Relaxed structures: Mo2Rh5Co

One point defect at a time was put into Mo2Rh5Co: Mo vacancy (site 2 of 2); O interstitial. The perfect cell has 32 atoms. Its lattice was held, and the atoms relaxed.

Mo2Rh5Co (Amm2), spin-polarized, relaxed in r2SCAN:
{"group": "Amm2", "cell": {"a": 4.318, "b": 5.42, "c": 9.376}, "sites": [["Co", "2a", 0, 0, 0.4995], ["Mo", "2a", 0, 0, 0.0012], ["Mo", "2b", 0.5, 0, 0.6627], ["Rh", "2b", 0.5, 0, 0.1693], ["Rh", "4d", 0, 0.2499, 0.248], ["Rh", "4e", 0.5, 0.2474, 0.4209]]}

A neutral Mo vacancy (site 2 of 2) in Mo2Rh5Co (Amm2), 32-atom cell, spin-polarized, relaxed in r2SCAN:
{"group": "Cmm2", "cell": {"a": 8.635, "b": 10.84, "c": 9.376}, "sites": [["Co", "4c", 0.25, 0.25, 0.0005], ["Co", "4d", 0.25, 0, 0.4974], ["Mo", "2a", 0, 0, 0.3373], ["Mo", "4c", 0.25, 0.25, 0.4966], ["Mo", "4d", 0.2492, 0.5, 0.0014], ["Mo", "4e", 0, 0.2537, 0.835], ["Rh", "2a", 0, 0, 0.8317], ["Rh", "2b", 0, 0.5, 0.8298], ["Rh", "4e", 0, 0.1229, 0.5798], ["Rh", "4e", 0, 0.1263, 0.0796], ["Rh", "4e", 0, 0.2506, 0.3297], ["Rh", "4e", 0, 0.3736, 0.0805], ["Rh", "4e", 0, 0.3766, 0.5796], ["Rh", "8f", 0.2491, 0.1242, 0.7525], ["Rh", "8f", 0.2492, 0.1243, 0.2525]]}

A neutral Mo vacancy (site 2 of 2) in Mo2Rh5Co (Amm2), 32-atom cell, spin-polarized, relaxed in PBEsol (doubtful):
{"group": "Cmm2", "cell": {"a": 8.548, "b": 10.763, "c": 9.328}, "sites": [["Co", "4c", 0.25, 0.25, 0.9993], ["Co", "4d", 0.2466, 0, 0.4983], ["Mo", "2a", 0, 0, 0.3373], ["Mo", "4c", 0.25, 0.25, 0.4973], ["Mo", "4d", 0.2493, 0.5, 0.0013], ["Mo", "4e", 0, 0.2535, 0.8364], ["Rh", "2a", 0, 0, 0.8326], ["Rh", "2b", 0, 0.5, 0.8307], ["Rh", "4e", 0, 0.1221, 0.5808], ["Rh", "4e", 0, 0.1276, 0.0813], ["Rh", "4e", 0, 0.2509, 0.3306], ["Rh", "4e", 0, 0.373, 0.0815], ["Rh", "4e", 0, 0.3784, 0.5783], ["Rh", "8f", 0.2492, 0.1245, 0.7504], ["Rh", "8f", 0.2497, 0.1238, 0.2517]]}

A neutral O interstitial in Mo2Rh5Co (Amm2), 32-atom cell, spin-polarized, relaxed in r2SCAN:
33
Lattice="-4.3176 5.42 0 4.3176 5.42 0 0 0 -9.376" pbc="T T T"
Mo -0.137 0.214 -9.256
Co 0.051 2.726 -9.335
Mo 0.028 5.484 -9.324
Co -0.155 7.948 -9.222
Mo -2.167 2.725 -7.807
Mo 2.118 2.731 -7.792
Rh -2.172 5.45 -7.776
Rh 2.126 5.456 -7.738
Rh -0.029 1.383 -6.983
Rh -0.028 4.092 -7.02
Rh -0.021 6.786 -6.994
Rh -0.019 9.503 -7.017
Rh -2.178 4.126 -5.416
Rh 2.126 4.131 -5.41
Rh -2.178 6.799 -5.413
Rh 2.123 6.811 -5.4
Co -0.02 0.065 -4.69
Mo -0.019 2.76 -4.663
Co -0.026 5.47 -4.674
Mo -0.025 8.179 -4.678
Mo -2.155 5.485 -3.169
Mo 2.132 5.506 -3.171
Rh 2.122 2.721 -3.103
Rh -2.146 2.783 -3.093
Rh -0.088 9.565 -2.534
Rh 0.055 4.127 -2.413
Rh -0.024 6.83 -2.352
Rh -0.017 1.415 -2.341
Rh -1.861 4.096 -0.754
Rh 2.116 4.103 -0.729
Rh -2.201 6.814 -0.747
Rh 2.15 6.87 -0.718
O 0.519 9.447 -0.63

A neutral O interstitial in Mo2Rh5Co (Amm2), 32-atom cell, spin-polarized, relaxed in PBEsol:
33
Lattice="-4.2741 5.3817 0 4.2741 5.3817 0 0 0 -9.3277" pbc="T T T"
Co 0.049 2.682 -9.266
Mo 0.027 5.46 -9.273
Mo -0.127 0.197 -9.223
Co -0.134 7.919 -9.136
Mo -2.149 2.709 -7.777
Mo 2.089 2.71 -7.767
Rh -2.153 5.41 -7.736
Rh 2.102 5.415 -7.702
Rh -0.029 4.071 -6.962
Rh -0.024 9.439 -6.971
Rh -0.03 1.377 -6.948
Rh -0.029 6.734 -6.943
Rh -2.164 4.11 -5.402
Rh 2.111 4.106 -5.391
Rh -2.165 6.743 -5.397
Rh 2.1 6.755 -5.389
Co -0.026 0.066 -4.662
Mo -0.024 8.118 -4.654
Mo -0.021 2.738 -4.646
Co -0.027 5.436 -4.629
Mo -2.131 5.445 -3.151
Mo 2.11 5.469 -3.157
Rh 2.104 2.709 -3.096
Rh -2.126 2.763 -3.084
Rh -0.074 9.521 -2.516
Rh 0.052 4.105 -2.394
Rh -0.017 1.414 -2.319
Rh -0.018 6.787 -2.319
Rh -2.175 6.764 -0.756
Rh -1.84 4.056 -0.745
Rh 2.095 4.059 -0.736
Rh 2.13 6.825 -0.728
O 0.514 9.337 -0.65
